Relaxed structures: Ta6Mo6S11NSe12

A second N atom was put on S sites at different distances from the first, in N-doped TaMoS2Se2. All runs used one cell of 36 atoms, in which the atoms and the in-plane lattice relaxed.

A sheet of Ta6Mo6S11NSe12, relaxed in r2SCAN:
36
Lattice="10.0039 5.7575 0 -10.0039 5.7575 0 0 0 16.2624" pbc="T T F"
Se 1.667 4.783 6.355
Se 0 7.695 6.529
Se 3.335 7.695 6.529
Se -3.312 1.948 6.555
Se 0.006 1.946 6.592
Se 3.329 1.946 6.592
Se -5.027 4.79 6.588
Se -1.689 4.788 6.554
Se 5.024 4.788 6.554
Se -3.357 7.705 6.555
Se -1.643 10.548 6.588
Se 1.667 10.535 6.579
Mo -3.375 3.835 8.244
Mo 0.073 3.915 8.234
Mo 3.262 3.915 8.234
Ta -1.675 6.7 8.247
Ta 1.667 6.673 8.191
Ta 5.01 6.7 8.247
Mo -3.294 9.592 8.244
Ta -1.667 0.988 8.303
Ta -8.337 6.681 8.307
Ta -5.003 6.746 8.303
Mo 0 9.578 8.252
Mo 3.335 9.578 8.252
N 1.667 4.654 9.02
S -1.659 4.77 9.734
S 4.994 4.77 9.734
S 0.03 7.621 9.721
S 3.304 7.621 9.721
S -3.349 1.944 9.768
S 0.012 1.973 9.775
S 3.322 1.973 9.775
S -5.018 4.761 9.75
S -3.32 7.702 9.768
S -1.651 10.519 9.75
S 1.667 10.508 9.775

A sheet of Ta6Mo6S11NSe12, relaxed in PBEsol:
36
Lattice="9.854 5.6846 0 -9.854 5.6846 0 0 0 16.2624" pbc="T T F"
Se 1.642 4.716 6.356
Se -3.267 1.924 6.547
Se -1.655 4.719 6.55
Se 4.94 4.719 6.55
Se -3.303 7.608 6.547
Se -0.004 7.599 6.535
Se 3.289 7.599 6.535
Se 0.004 1.912 6.563
Se 3.281 1.912 6.563
Se -4.942 4.727 6.578
Se -1.627 10.411 6.578
Se 1.642 10.385 6.566
Mo -3.309 3.786 8.247
Mo 0.067 3.842 8.22
Mo 3.218 3.842 8.22
Ta 1.642 6.579 8.216
Mo -3.26 9.47 8.247
Ta -1.636 0.97 8.299
Ta -8.212 6.599 8.289
Ta -1.655 6.619 8.257
Ta 4.94 6.619 8.257
Ta -4.933 6.654 8.299
Mo -0.004 9.464 8.257
Mo 3.289 9.464 8.257
N 1.642 4.639 9.028
S -1.62 4.701 9.739
S 4.905 4.701 9.739
S 0.021 7.548 9.738
S 3.264 7.548 9.738
S -3.293 1.926 9.78
S 0.02 1.953 9.774
S 3.265 1.953 9.774
S -4.931 4.703 9.761
S -3.276 7.61 9.78
S -1.638 10.388 9.761
S 1.642 10.377 9.779

A sheet of Ta3Mo3S5NSe6, close pair, relaxed in r2SCAN:
36
Lattice="9.9583 5.7537 0 -9.9391 5.7207 0 0 0 16.2624" pbc="T T F"
Se 0.038 1.914 6.336
Se 1.688 4.771 6.351
Se 3.336 7.674 6.531
Se 3.346 1.932 6.557
Se -3.294 1.971 6.612
Se -1.616 4.743 6.649
Se -5.014 4.778 6.601
Se 5.034 4.772 6.569
Se -3.293 7.638 6.565
Se 0.011 7.634 6.614
Se -1.628 10.482 6.617
Se 1.66 10.495 6.626
Mo 0.213 3.756 8.222
Mo 3.279 3.882 8.161
Ta -1.567 0.997 8.328
Ta 1.588 1.07 8.282
Mo -3.372 3.865 8.293
Ta 1.742 6.612 8.256
Ta -4.943 6.701 8.318
Ta -1.698 6.708 8.333
Ta 4.949 6.718 8.284
Mo -3.299 9.52 8.275
Mo 0.015 9.547 8.289
Mo 3.311 9.545 8.284
N -0.044 1.903 9.099
N 1.54 4.746 9.081
S 3.266 2.013 9.742
S -1.57 4.651 9.734
S 4.929 4.756 9.739
S -3.306 1.925 9.787
S -8.294 4.785 9.758
S -5.021 4.758 9.812
S 0.051 7.588 9.782
S 3.313 7.631 9.804
S -3.311 7.663 9.848
S -1.652 10.499 9.782

A sheet of Ta3Mo3S5NSe6, close pair, relaxed in PBEsol:
36
Lattice="9.8165 5.6841 0 -9.8017 5.6585 0 0 0 16.2624" pbc="T T F"
Se 0.039 1.9 6.344
Se 1.653 4.697 6.357
Se 3.29 7.585 6.544
Se -3.251 1.946 6.583
Se -4.93 4.716 6.593
Se -1.596 4.687 6.625
Se 4.932 4.712 6.587
Se -6.504 7.557 6.557
Se -3.261 7.568 6.565
Se -0.005 7.551 6.59
Se -1.616 10.367 6.602
Se 1.633 10.359 6.609
Mo 0.167 3.704 8.213
Mo 3.198 3.808 8.207
Ta -1.578 0.987 8.31
Ta 1.578 1.03 8.276
Mo -3.291 3.813 8.285
Ta -4.866 6.602 8.328
Ta -1.674 6.618 8.325
Ta 1.675 6.551 8.263
Ta 4.906 6.644 8.293
Mo -3.257 9.428 8.284
Mo 0.001 9.434 8.282
Mo 3.273 9.438 8.285
N -0.043 1.896 9.087
N 1.574 4.72 9.069
S -1.53 4.625 9.743
S -3.253 1.923 9.803
S 3.231 1.958 9.751
S -4.929 4.685 9.818
S 4.855 4.704 9.752
S 0.034 7.532 9.794
S 3.265 7.558 9.805
S -1.622 10.385 9.782
S 1.629 10.401 9.759
S -3.262 7.594 9.852

A sheet of Ta3Mo3S5NSe6, middle pair, relaxed in r2SCAN:
36
Lattice="9.9548 5.7408 0 -9.9589 5.7479 0 0 0 16.2624" pbc="T T F"
Se -3.317 1.935 6.345
Se 1.678 4.767 6.377
Se -0.021 7.675 6.521
Se 0.009 1.944 6.566
Se 3.323 1.923 6.588
Se -4.976 4.762 6.599
Se -1.687 4.768 6.562
Se -3.348 7.678 6.625
Se 3.303 7.689 6.565
Se -1.659 10.527 6.62
Se 1.626 10.514 6.609
Se 4.98 4.774 6.674
Mo -3.313 3.704 8.227
Mo 0.049 3.897 8.18
Ta 1.597 6.653 8.229
Ta 1.679 0.971 8.309
Ta -1.723 1.058 8.3
Mo -6.643 3.835 8.268
Mo 3.156 3.865 8.304
Ta -5.018 6.668 8.34
Ta -1.613 6.695 8.288
Ta 5.049 6.812 8.299
Mo -0.027 9.536 8.277
Mo -3.264 9.572 8.305
N 1.726 4.762 9.093
N 6.646 7.619 9.128
S -1.648 4.721 9.717
S 3.313 1.945 9.827
S 0.003 1.991 9.76
S -4.928 4.682 9.754
S 4.976 4.78 9.751
S 8.321 4.798 9.774
S 0.025 7.624 9.8
S 3.293 7.614 9.759
S -3.313 7.651 9.802
S 1.633 10.498 9.781

A sheet of Ta3Mo3S5NSe6, middle pair, relaxed in PBEsol:
36
Lattice="9.8228 5.6718 0 -9.8182 5.6639 0 0 0 16.2624" pbc="T T F"
Se -3.262 1.924 6.365
Se 1.661 4.705 6.375
Se -0.014 7.575 6.541
Se 0.01 1.911 6.558
Se 3.275 1.898 6.565
Se -4.908 4.704 6.597
Se -1.653 4.701 6.572
Se 4.924 4.71 6.628
Se -3.291 7.567 6.597
Se 3.271 7.592 6.552
Se -1.641 10.377 6.614
Se 1.61 10.362 6.591
Mo -3.276 3.674 8.245
Mo 0.075 3.829 8.202
Ta 1.607 6.557 8.246
Ta -1.676 1.027 8.31
Mo -6.549 3.78 8.27
Mo 3.167 3.809 8.26
Ta -8.159 6.602 8.306
Ta -4.944 6.604 8.336
Ta -1.615 6.61 8.296
Ta 4.966 6.701 8.291
Mo -3.241 9.425 8.293
Mo -0.015 9.423 8.284
N 1.676 4.684 9.088
N 6.563 7.527 9.124
S -1.613 4.649 9.725
S 4.899 4.724 9.747
S 3.253 1.946 9.824
S 0.017 1.952 9.782
S -4.869 4.634 9.76
S 8.186 4.729 9.78
S 0.026 7.54 9.801
S 3.262 7.539 9.775
S -3.267 7.559 9.822
S 1.626 10.352 9.8

A sheet of Ta3Mo3S5NSe6, far pair, relaxed in r2SCAN:
36
Lattice="9.9555 5.739 0 -9.9555 5.739 0 0 0 16.2624" pbc="T T F"
Se -4.971 4.754 6.362
Se 1.653 4.754 6.362
Se -3.283 1.947 6.585
Se -0.035 1.947 6.585
Se 3.285 1.908 6.569
Se 4.982 4.749 6.607
Se -1.659 4.773 6.639
Se 8.296 4.782 6.575
Se 3.352 7.647 6.569
Se -3.32 7.683 6.58
Se 0.002 7.683 6.58
Se 1.655 10.488 6.607
Mo -6.518 3.853 8.216
Mo 3.199 3.853 8.216
Ta 1.587 0.968 8.294
Mo -3.481 3.885 8.285
Mo 0.163 3.885 8.285
Ta -4.989 6.62 8.255
Ta 1.671 6.62 8.255
Ta 8.296 6.615 8.343
Ta -1.659 6.712 8.296
Ta 5.05 6.706 8.294
Mo -3.287 9.574 8.283
Mo -0.032 9.574 8.283
N -4.998 4.753 9.111
N 1.679 4.753 9.111
S 3.309 1.918 9.737
S -1.659 4.73 9.749
S 4.918 4.739 9.749
S 3.328 7.657 9.737
S 1.719 10.478 9.749
S -3.303 1.983 9.831
S -0.015 1.983 9.831
S -3.355 7.634 9.773
S 0.036 7.634 9.773
S -1.659 10.479 9.847

A sheet of Ta3Mo3S5NSe6, far pair, relaxed in PBEsol:
36
Lattice="9.7951 5.6678 0 -9.7949 5.6674 0 0 0 16.2624" pbc="T T F"
Se -4.888 4.697 6.382
Se 1.623 4.698 6.381
Se 3.233 1.899 6.539
Se 3.298 7.567 6.539
Se -3.222 1.918 6.55
Se -0.043 1.918 6.55
Se 4.913 4.683 6.575
Se -3.269 7.571 6.589
Se 0.004 7.571 6.589
Se -1.632 10.354 6.577
Se 1.618 10.351 6.575
Se -1.632 4.701 6.665
Mo -6.456 3.81 8.198
Mo 3.191 3.81 8.198
Ta 1.565 0.961 8.271
Mo -3.414 3.795 8.301
Mo 0.149 3.795 8.301
Mo 6.528 3.779 8.287
Ta 8.163 6.518 8.334
Ta -4.951 6.555 8.27
Ta -1.632 6.646 8.326
Ta 1.686 6.555 8.27
Ta 4.965 6.628 8.271
Mo 0.002 9.447 8.287
N -4.867 4.715 9.113
N 1.602 4.715 9.113
S 3.221 1.94 9.743
S 3.309 7.607 9.743
S -3.245 1.932 9.839
S -0.02 1.932 9.839
S -8.093 4.697 9.751
S -1.632 4.667 9.764
S 4.828 4.697 9.751
S -3.314 7.55 9.799
S 0.049 7.55 9.799
S -1.632 10.331 9.845
